Relaxed structures: Na2MoO4

In Na2MoO4, one Mo atom in 4 was replaced by V, Cr or Nb. All runs used one cell of 28 atoms, in which the atoms and the lattice relaxed.

Na2MoO4 (Fddd), relaxed in r2SCAN:
{"group": "Fddd", "origin": 2, "cell": {"a": 6.388, "b": 10.332, "c": 12.661}, "sites": [["Mo", "8b", 0.125, 0.125, 0.625], ["Na", "16f", 0.125, 0.306, 0.125], ["O", "32h", 0.0322, 0.2708, 0.9524]]}

Na2MoO4 (Fddd), relaxed in PBEsol:
{"group": "Fddd", "origin": 2, "cell": {"a": 6.411, "b": 10.377, "c": 12.683}, "sites": [["Mo", "8b", 0.125, 0.125, 0.625], ["Na", "16f", 0.125, 0.3063, 0.125], ["O", "32h", 0.0322, 0.2715, 0.9525]]}

Na2MoO4 (Fddd), relaxed in r2SCAN+rVV10:
{"group": "Fddd", "origin": 2, "cell": {"a": 6.34, "b": 10.216, "c": 12.605}, "sites": [["Mo", "8b", 0.125, 0.125, 0.625], ["Na", "16f", 0.125, 0.3054, 0.125], ["O", "32h", 0.033, 0.2694, 0.9526]]}

V substituting for Mo in Na2MoO4 (Fddd), 1 in 4, spin-polarized, relaxed in r2SCAN:
{"group": "C222", "cell": {"a": 10.281, "b": 12.634, "c": 6.348}, "sites": [["Mo", "2b", 0, 0.5, 0], ["Mo", "4k", 0.25, 0.25, 0.2449], ["Na", "4e", 0.1785, 0, 0], ["Na", "4f", 0.1835, 0.5, 0.5], ["Na", "8l", 0.069, 0.2487, 0.7469], ["O", "8l", 0.1019, 0.0731, 0.6551], ["O", "8l", 0.1047, 0.4222, 0.8422], ["O", "8l", 0.1439, 0.1739, 0.0867], ["O", "8l", 0.1469, 0.3283, 0.4045], ["V", "2d", 0, 0, 0.5]]}

V substituting for Mo in Na2MoO4 (Fddd), 1 in 4, spin-polarized, relaxed in PBEsol:
{"group": "C222", "cell": {"a": 10.32, "b": 12.658, "c": 6.367}, "sites": [["Mo", "2b", 0, 0.5, 0], ["Mo", "4k", 0.25, 0.25, 0.2451], ["Na", "4e", 0.1783, 0, 0], ["Na", "4f", 0.1846, 0.5, 0.5], ["Na", "8l", 0.069, 0.2485, 0.747], ["O", "8l", 0.1011, 0.0731, 0.6552], ["O", "8l", 0.104, 0.4221, 0.8422], ["O", "8l", 0.1444, 0.174, 0.0868], ["O", "8l", 0.1477, 0.3284, 0.4048], ["V", "2d", 0, 0, 0.5]]}

V substituting for Mo in Na2MoO4 (Fddd), 1 in 4, spin-polarized, relaxed in r2SCAN+rVV10:
{"group": "C222", "cell": {"a": 10.169, "b": 12.579, "c": 6.301}, "sites": [["Mo", "2b", 0, 0.5, 0], ["Mo", "4k", 0.25, 0.25, 0.2449], ["Na", "4e", 0.1779, 0, 0], ["Na", "4f", 0.1828, 0.5, 0.5], ["Na", "8l", 0.0697, 0.2488, 0.7462], ["O", "8l", 0.1032, 0.0734, 0.6557], ["O", "8l", 0.1061, 0.422, 0.8414], ["O", "8l", 0.1426, 0.1736, 0.0858], ["O", "8l", 0.1454, 0.3284, 0.4053], ["V", "2d", 0, 0, 0.5]]}

V substituting for Mo in Na2MoO4 (Fddd), 1 in 4, spin-polarized, relaxed in HSE06:
{"group": "C222", "cell": {"a": 10.463, "b": 12.686, "c": 6.398}, "sites": [["Mo", "2b", 0, 0.5, 0], ["Mo", "4k", 0.25, 0.25, 0.2448], ["Na", "4e", 0.1785, 0, 0], ["Na", "4f", 0.1821, 0.5, 0.5], ["Na", "8l", 0.0687, 0.2489, 0.7475], ["O", "8l", 0.0985, 0.0726, 0.6538], ["O", "8l", 0.1014, 0.4229, 0.8436], ["O", "8l", 0.1473, 0.1744, 0.0881], ["O", "8l", 0.1499, 0.3276, 0.4026], ["V", "2d", 0, 0, 0.5]]}

Cr substituting for Mo in Na2MoO4 (Fddd), 1 in 4, relaxed in r2SCAN:
{"group": "C222", "cell": {"a": 10.228, "b": 12.618, "c": 6.33}, "sites": [["Cr", "2d", 0, 0, 0.5], ["Mo", "2b", 0, 0.5, 0], ["Mo", "4k", 0.25, 0.25, 0.242], ["Na", "4e", 0.176, 0, 0], ["Na", "4f", 0.1874, 0.5, 0.5], ["Na", "8l", 0.0677, 0.2488, 0.7454], ["O", "8l", 0.0962, 0.0731, 0.6482], ["O", "8l", 0.1057, 0.4223, 0.842], ["O", "8l", 0.144, 0.1736, 0.0828], ["O", "8l", 0.1462, 0.3281, 0.4023]]}

Cr substituting for Mo in Na2MoO4 (Fddd), 1 in 4, relaxed in PBEsol:
{"group": "C222", "cell": {"a": 10.273, "b": 12.642, "c": 6.352}, "sites": [["Cr", "2d", 0, 0, 0.5], ["Mo", "2b", 0, 0.5, 0], ["Mo", "4k", 0.25, 0.25, 0.2419], ["Na", "4e", 0.1767, 0, 0], ["Na", "4f", 0.1876, 0.5, 0.5], ["Na", "8l", 0.0673, 0.2488, 0.7458], ["O", "8l", 0.0957, 0.0732, 0.6482], ["O", "8l", 0.1049, 0.4222, 0.8419], ["O", "8l", 0.1447, 0.1735, 0.0828], ["O", "8l", 0.1469, 0.3282, 0.4021]]}

Cr substituting for Mo in Na2MoO4 (Fddd), 1 in 4, relaxed in r2SCAN+rVV10:
{"group": "C222", "cell": {"a": 10.116, "b": 12.563, "c": 6.283}, "sites": [["Cr", "2d", 0, 0, 0.5], ["Mo", "2b", 0, 0.5, 0], ["Mo", "4k", 0.25, 0.25, 0.2421], ["Na", "4e", 0.1753, 0, 0], ["Na", "4f", 0.1869, 0.5, 0.5], ["Na", "8l", 0.0685, 0.2489, 0.7448], ["O", "8l", 0.0974, 0.0733, 0.649], ["O", "8l", 0.1071, 0.422, 0.8412], ["O", "8l", 0.1426, 0.1733, 0.0822], ["O", "8l", 0.1448, 0.3284, 0.4032]]}

Cr substituting for Mo in Na2MoO4 (Fddd), 1 in 4, relaxed in HSE06:
{"group": "C222", "cell": {"a": 10.394, "b": 12.661, "c": 6.38}, "sites": [["Cr", "2d", 0, 0, 0.5], ["Mo", "2b", 0, 0.5, 0], ["Mo", "4k", 0.25, 0.25, 0.2417], ["Na", "4e", 0.1759, 0, 0], ["Na", "4f", 0.187, 0.5, 0.5], ["Na", "8l", 0.0672, 0.2487, 0.746], ["O", "8l", 0.0934, 0.0724, 0.6461], ["O", "8l", 0.1025, 0.4228, 0.8436], ["O", "8l", 0.147, 0.1741, 0.0842], ["O", "8l", 0.1491, 0.3275, 0.4]]}

Nb substituting for Mo in Na2MoO4 (Fddd), 1 in 4, spin-polarized, relaxed in r2SCAN:
{"group": "C222", "cell": {"a": 10.393, "b": 12.678, "c": 6.409}, "sites": [["Mo", "2b", 0, 0.5, 0], ["Mo", "4k", 0.25, 0.25, 0.254], ["Na", "4e", 0.1835, 0, 0], ["Na", "4f", 0.1784, 0.5, 0.5], ["Na", "8l", 0.0714, 0.25, 0.7521], ["Nb", "2d", 0, 0, 0.5], ["O", "8l", 0.1032, 0.4225, 0.8432], ["O", "8l", 0.1111, 0.0777, 0.665], ["O", "8l", 0.1455, 0.173, 0.0979], ["O", "8l", 0.1468, 0.3277, 0.4105]]}

Nb substituting for Mo in Na2MoO4 (Fddd), 1 in 4, spin-polarized, relaxed in PBEsol:
{"group": "C222", "cell": {"a": 10.423, "b": 12.702, "c": 6.428}, "sites": [["Mo", "2b", 0, 0.5, 0], ["Mo", "4k", 0.25, 0.25, 0.2546], ["Na", "4e", 0.1823, 0, 0], ["Na", "4f", 0.1802, 0.5, 0.5], ["Na", "8l", 0.0716, 0.2497, 0.7519], ["Nb", "2d", 0, 0, 0.5], ["O", "8l", 0.1026, 0.4223, 0.8433], ["O", "8l", 0.1101, 0.0778, 0.6649], ["O", "8l", 0.146, 0.1732, 0.0984], ["O", "8l", 0.1476, 0.3279, 0.4112]]}

Nb substituting for Mo in Na2MoO4 (Fddd), 1 in 4, spin-polarized, relaxed in r2SCAN+rVV10:
{"group": "C222", "cell": {"a": 10.277, "b": 12.621, "c": 6.359}, "sites": [["Mo", "2b", 0, 0.5, 0], ["Mo", "4k", 0.25, 0.25, 0.2541], ["Na", "4e", 0.1835, 0, 0], ["Na", "4f", 0.1777, 0.5, 0.5], ["Na", "8l", 0.0718, 0.25, 0.7518], ["Nb", "2d", 0, 0, 0.5], ["O", "8l", 0.1046, 0.4222, 0.8424], ["O", "8l", 0.1128, 0.0781, 0.6654], ["O", "8l", 0.1443, 0.1726, 0.0972], ["O", "8l", 0.1452, 0.3277, 0.4113]]}

Nb substituting for Mo in Na2MoO4 (Fddd), 1 in 4, spin-polarized, relaxed in HSE06:
{"group": "C222", "cell": {"a": 10.587, "b": 12.731, "c": 6.462}, "sites": [["Mo", "2b", 0, 0.5, 0], ["Mo", "4k", 0.25, 0.25, 0.2545], ["Na", "4e", 0.1836, 0, 0], ["Na", "4f", 0.177, 0.5, 0.5], ["Na", "8l", 0.072, 0.2504, 0.7521], ["Nb", "2d", 0, 0, 0.5], ["O", "8l", 0.0999, 0.4232, 0.8448], ["O", "8l", 0.1072, 0.0771, 0.6644], ["O", "8l", 0.1493, 0.1734, 0.0999], ["O", "8l", 0.15, 0.327, 0.4095]]}
